Relaxed structures: BaCaHf2O6

Hydrostatic pressure was applied to BaCaHf2O6. The atoms and the lattice relaxed at each pressure.

BaCaHf2O6 (Pmm2), unstable to distortion according to a learned potential, relaxed in PBEsol (GPAW):
{"group": "Pmm2", "cell": {"a": 4.115, "b": 5.822, "c": 5.898}, "sites": [["Ba", "1b", 0, 0.5, 0.5011], ["Ca", "1a", 0, 0, 0.07], ["Hf", "1c", 0.5, 0, 0.5041], ["Hf", "1d", 0.5, 0.5, 0.9952], ["O", "1a", 0, 0, 0.4626], ["O", "1b", 0, 0.5, 0.0012], ["O", "2h", 0.5, 0.2369, 0.2295], ["O", "2h", 0.5, 0.2576, 0.7333]]}

BaCaHf2O6 (Pmm2), at 2 GPa, relaxed in PBEsol (GPAW):
{"group": "Pmm2", "cell": {"a": 4.099, "b": 5.801, "c": 5.872}, "sites": [["Ba", "1b", 0, 0.5, 0.5008], ["Ca", "1a", 0, 0, 0.0676], ["Hf", "1c", 0.5, 0, 0.5041], ["Hf", "1d", 0.5, 0.5, 0.9956], ["O", "1a", 0, 0, 0.4625], ["O", "1b", 0, 0.5, 0.0017], ["O", "2h", 0.5, 0.2367, 0.2298], ["O", "2h", 0.5, 0.2573, 0.7341]]}

BaCaHf2O6 (Pmm2), at 4 GPa, relaxed in PBEsol (GPAW):
{"group": "Pmm2", "cell": {"a": 4.084, "b": 5.781, "c": 5.848}, "sites": [["Ba", "1b", 0, 0.5, 0.5004], ["Ca", "1a", 0, 0, 0.0652], ["Hf", "1c", 0.5, 0, 0.504], ["Hf", "1d", 0.5, 0.5, 0.996], ["O", "1a", 0, 0, 0.4623], ["O", "1b", 0, 0.5, 0.0021], ["O", "2h", 0.5, 0.2365, 0.23], ["O", "2h", 0.5, 0.2571, 0.7348]]}

BaCaHf2O6 (Pmm2), at 6 GPa, relaxed in PBEsol (GPAW):
{"group": "Pmm2", "cell": {"a": 4.07, "b": 5.762, "c": 5.824}, "sites": [["Ba", "1b", 0, 0.5, 0.5002], ["Ca", "1a", 0, 0, 0.063], ["Hf", "1c", 0.5, 0, 0.504], ["Hf", "1d", 0.5, 0.5, 0.9964], ["O", "1a", 0, 0, 0.4622], ["O", "1b", 0, 0.5, 0.0024], ["O", "2h", 0.5, 0.2364, 0.2302], ["O", "2h", 0.5, 0.2568, 0.7356]]}
